Relaxed structures: Ba2MgGa7

The amount of La in Ba2MgGa7 was varied, by putting it in place of one Ba atom in cells of 50 and 20 atoms. In each cell the atoms and the lattice relaxed.

Ba2MgGa7 (P-4m2), relaxed in PBEsol:
{"group": "P-4m2", "cell": {"a": 4.515, "c": 10.942}, "sites": [["Ba", "2g", 0, 0.5, 0.2593], ["Ga", "1b", 0.5, 0.5, 0], ["Ga", "1c", 0.5, 0.5, 0.5], ["Ga", "1d", 0, 0, 0.5], ["Ga", "2g", 0, 0.5, 0.6272], ["Ga", "2g", 0, 0.5, 0.8622], ["Mg", "1a", 0, 0, 0]]}

Ba2MgGa7 (P-4m2), relaxed in HSE06:
{"group": "P-4m2", "cell": {"a": 4.553, "c": 11.169}, "sites": [["Ba", "2g", 0, 0.5, 0.2587], ["Ga", "1b", 0.5, 0.5, 0], ["Ga", "1c", 0.5, 0.5, 0.5], ["Ga", "1d", 0, 0, 0.5], ["Ga", "2g", 0, 0.5, 0.6285], ["Ga", "2g", 0, 0.5, 0.8623], ["Mg", "1a", 0, 0, 0]]}

La substituting for Ba in Ba2MgGa7 (P-4m2), 10% La, relaxed in r2SCAN:
50
Lattice="9.0519 -4.5226 0 -4.5265 -9.0463 0 0 0 -11.1079" pbc="T T T"
Mg 4.524 -13.546 -11.098
Ga 2.295 -11.308 -11.087
Mg 4.527 -9.068 -11.098
Mg 0 -9.046 -11.087
Ga -2.296 -6.784 -11.087
Ga 2.276 -6.795 -11.103
Ga 6.789 -6.784 -11.097
Mg -0.02 -4.532 -11.099
Mg 4.546 -4.514 -11.099
Ga 2.25 -2.251 -11.103
Ga 2.292 -9.096 -9.559
Ga 6.759 -9.096 -9.555
Ga -2.293 -8.996 -9.559
Ga 2.263 -4.523 -9.587
Ga 6.819 -4.473 -9.555
La 4.526 -11.307 -8.193
Ba 0.017 -6.791 -8.225
Ba 4.534 -6.78 -8.236
Ba -0.008 -2.265 -8.236
Ba 4.509 -2.255 -8.225
Ga 2.283 -9.077 -6.988
Ga 6.766 -9.072 -6.985
Ga -2.283 -9.015 -6.988
Ga 2.263 -4.523 -6.968
Ga 6.811 -4.496 -6.985
Ga 4.528 -13.531 -5.571
Ga 2.298 -11.308 -5.566
Ga 4.523 -9.084 -5.571
Ga 0 -9.046 -5.568
Ga -2.299 -6.785 -5.566
Ga 2.275 -6.8 -5.564
Ga 6.789 -6.784 -5.572
Ga -0.011 -4.529 -5.563
Ga 4.537 -4.517 -5.563
Ga 2.251 -2.246 -5.564
Ga 0.003 -11.303 -4.156
Ga -0.003 -6.789 -4.156
Ga 4.532 -6.793 -4.155
Ga -0.006 -2.253 -4.155
Ga 4.526 -11.307 -4.131
Ba -2.263 -9.05 -2.877
Ba 2.263 -9.042 -2.877
Ba -2.257 -4.527 -2.882
Ba 2.263 -4.523 -2.884
Ba 6.782 -4.519 -2.882
Ga -0.003 -11.301 -1.52
Ga 4.526 -11.307 -1.532
Ga 0.002 -6.791 -1.52
Ga 4.532 -6.785 -1.519
Ga -0.006 -2.261 -1.519

La substituting for Ba in Ba2MgGa7 (P-4m2), 10% La, relaxed in PBEsol:
50
Lattice="8.9658 -4.4811 0 -4.4834 -8.9634 0 0 0 -10.9992" pbc="T T T"
Mg 4.481 -13.428 -10.992
Ga 2.272 -11.204 -10.98
Mg 0 -8.963 -10.976
Mg 4.484 -8.98 -10.992
Ga -2.273 -6.723 -10.98
Ga 2.252 -6.733 -10.994
Ga 6.724 -6.722 -10.986
Mg -0.019 -4.489 -10.991
Mg 4.502 -4.474 -10.991
Ga 2.23 -2.23 -10.994
Ga 2.271 -9.009 -9.459
Ga 6.695 -9.009 -9.455
Ga -2.272 -8.917 -9.459
Ga 2.241 -4.481 -9.483
Ga 6.753 -4.435 -9.455
Ba 4.49 -6.721 -8.151
Ba -0.007 -2.242 -8.151
La 4.482 -11.204 -8.122
Ba 0.011 -6.728 -8.142
Ba 4.471 -2.235 -8.142
Ga 2.26 -8.991 -6.922
Ga 6.704 -8.986 -6.919
Ga -2.26 -8.935 -6.922
Ga 2.241 -4.481 -6.904
Ga 6.744 -4.458 -6.919
Ga 4.484 -13.404 -5.516
Ga 2.278 -11.204 -5.513
Ga 0 -8.963 -5.514
Ga 4.48 -9.003 -5.516
Ga -2.279 -6.722 -5.513
Ga 2.249 -6.737 -5.51
Ga 6.724 -6.722 -5.517
Ga -0.011 -4.486 -5.508
Ga 4.493 -4.477 -5.508
Ga 2.233 -2.226 -5.51
Ga 0.006 -11.2 -4.109
Ga 4.482 -11.204 -4.079
Ga -0.007 -6.727 -4.109
Ga 4.488 -6.733 -4.11
Ga -0.005 -2.23 -4.11
Ba -2.242 -8.967 -2.851
Ba 2.241 -8.959 -2.851
Ba -2.236 -4.485 -2.857
Ba 2.241 -4.481 -2.86
Ba 6.718 -4.478 -2.857
Ga -0.002 -11.198 -1.515
Ga 4.482 -11.204 -1.521
Ga 0.001 -6.729 -1.515
Ga 4.487 -6.721 -1.516
Ga -0.005 -2.242 -1.516

La substituting for Ba in Ba2MgGa7 (P-4m2), 10% La, relaxed in HSE06:
50
Lattice="9.0629 -4.5291 0 -4.5321 -9.0595 0 0 0 -11.1766" pbc="T T T"
Mg 4.529 -13.569 -11.169
Ga 2.297 -11.324 -11.159
Mg -0.001 -9.059 -11.154
Mg 4.533 -9.079 -11.169
Ga -2.298 -6.795 -11.159
Ga 2.28 -6.805 -11.171
Ga 6.797 -6.794 -11.164
Mg -0.019 -4.54 -11.169
Mg 4.55 -4.519 -11.169
Ga 2.251 -2.254 -11.171
Ga 2.295 -9.107 -9.617
Ga 6.769 -9.107 -9.614
Ga -2.296 -9.011 -9.617
Ga 2.266 -4.53 -9.642
Ga 6.825 -4.481 -9.614
La 4.531 -11.324 -8.258
Ba 0.014 -6.802 -8.282
Ba 4.54 -6.791 -8.292
Ba -0.009 -2.268 -8.292
Ba 4.517 -2.257 -8.282
Ga 2.286 -9.089 -7.044
Ga 6.777 -9.085 -7.042
Ga -2.287 -9.029 -7.044
Ga 2.266 -4.53 -7.026
Ga 6.817 -4.503 -7.042
Ga 4.531 -13.548 -5.603
Ga 2.302 -11.323 -5.599
Ga -0.001 -9.059 -5.603
Ga 4.53 -9.1 -5.603
Ga -2.303 -6.795 -5.599
Ga 2.277 -6.809 -5.599
Ga 6.797 -6.794 -5.608
Ga -0.011 -4.538 -5.597
Ga 4.542 -4.521 -5.597
Ga 2.254 -2.25 -5.599
Ga 0.002 -11.318 -4.166
Ga -0.003 -6.8 -4.166
Ga 4.538 -6.802 -4.167
Ga -0.007 -2.257 -4.167
Ga 4.531 -11.324 -4.136
Ba -2.267 -9.064 -2.888
Ba 2.266 -9.055 -2.888
Ba -2.259 -4.535 -2.894
Ba 2.266 -4.53 -2.897
Ba 6.79 -4.524 -2.894
Ga -0.005 -11.317 -1.532
Ga 4.531 -11.324 -1.541
Ga 0.004 -6.802 -1.532
Ga 4.538 -6.792 -1.532
Ga -0.007 -2.267 -1.532

La substituting for Ba in Ba2MgGa7 (P-4m2), 25% La, relaxed in r2SCAN:
20
Lattice="-4.5179 4.5061 0 -4.5179 -4.5061 0 4.5179 0 10.9932" pbc="T T T"
Mg -4.518 -4.484 0.028
Ga -6.761 -2.253 0.03
Ga -2.275 -2.253 0.03
Mg -4.518 -0.022 0.028
Ga -6.777 0 1.554
Ga -2.259 0 1.554
Ba -4.518 2.253 2.838
La -4.518 -2.253 2.887
Ga -6.777 0 4.077
Ga -2.259 0 4.077
Ga -2.281 -2.253 5.464
Ga -4.518 -0.025 5.463
Ga 0 0.025 5.463
Ga -2.237 2.253 5.464
Ga 0 -2.253 6.841
Ga 0 2.253 6.879
Ba -2.259 0 8.145
Ba 2.259 0 8.145
Ga 0 -2.253 9.472
Ga 0 2.253 9.507

La substituting for Ba in Ba2MgGa7 (P-4m2), 25% La, relaxed in PBEsol:
20
Lattice="-4.4715 4.4651 0 -4.4715 -4.4651 0 4.4715 0 10.901" pbc="T T T"
Mg -4.472 -4.44 0.028
Ga -6.686 -2.233 0.033
Ga -2.257 -2.233 0.033
Mg -4.472 -0.025 0.028
Ga -6.707 0 1.548
Ga -2.236 0 1.548
Ba -4.472 2.233 2.816
La -4.472 -2.233 2.853
Ga -6.707 0 4.043
Ga -2.236 0 4.043
Ga -2.263 -2.233 5.418
Ga -4.472 -0.03 5.417
Ga 0 0.03 5.417
Ga -2.209 2.233 5.418
Ga 0 -2.233 6.785
Ga 0 2.233 6.837
Ba -2.236 0 8.073
Ba 2.236 0 8.073
Ga 0 -2.233 9.375
Ga 0 2.233 9.423

La substituting for Ba in Ba2MgGa7 (P-4m2), 25% La, relaxed in HSE06:
20
Lattice="-4.521 4.5056 0 -4.521 -4.5056 0 4.521 0 11.0745" pbc="T T T"
Mg -4.521 -4.487 0.027
Ga -6.768 -2.253 0.028
Ga -2.274 -2.253 0.028
Mg -4.521 -0.019 0.027
Ga -6.781 0 1.565
Ga -2.26 0 1.565
La -4.521 -2.253 2.889
Ba -4.521 2.253 2.852
Ga -6.781 0 4.094
Ga -2.26 0 4.094
Ga -2.282 -2.253 5.51
Ga -4.521 -0.025 5.504
Ga 0 0.025 5.504
Ga -2.239 2.253 5.51
Ga 0 -2.253 6.913
Ga 0 2.253 6.949
Ba -2.26 0 8.212
Ba 2.26 0 8.212
Ga 0 -2.253 9.541
Ga 0 2.253 9.571
